Crystal record: TaW2CN2 (Cm)

The starting structure is that of WN (P-6m2), with 1/3 of the N replaced by C and 1/3 of the W replaced by Ta in one ordered arrangement.

Structure relaxed by PBE in the program Quantum ESPRESSO. Relaxed separately: the machine-learned potential SevenNet-l3i5.

Computing times, on virtual CPUs of a shared server
Method | k-points | One run
PBE (Quantum ESPRESSO) | 15×15×7 | 2.4 min on 8 CPUs
r2SCAN (VASP) | 15×15×7 | not given
SevenNet-l3i5 | n/a | under 1 s on 1 CPU
One run is the wall time to compute the 6-atom cell from scratch, at fixed geometry with those k-points, plus any analysis of its bands, orbitals and charges, which differs between methods.

The density of states is a broadened average over interpolated bands, and can be 20% or more from the value at the Fermi level itself. The formation energy's elemental references include diamond-cubic C. The k-mesh alone can make changes of about 3% in the density of states, so its trend here is hardly resolved.

data_TaW2CN2
_symmetry_space_group_name_H-M 'Cm'
_symmetry_Int_Tables_number 8
_cell_length_a 7.626
_cell_length_b 2.923
_cell_length_c 5.825
_cell_angle_alpha 90
_cell_angle_beta 101.99
_cell_angle_gamma 90
loop_
_atom_site_label
_atom_site_fract_x
_atom_site_fract_y
_atom_site_fract_z
C1 0.7789 0 0.4417
N1 0.1096 0 0.7794
N2 0.4445 0 0.1115
Ta1 0.8329 0 0.8325
W1 0.1673 0 0.1708
W2 0.5001 0 0.4976

Method | Formation energy (eV/atom) | Bulk modulus (GPa) | Density of states within 0.4 eV of E_F (states/eV per atom)
PBE | −0.519 | n/a | 0.28
SevenNet-l3i5 | −0.460 | 362 | n/a

At 0 K, SevenNet-l3i5 finds no imaginary vibration in a supercell of 48 atoms.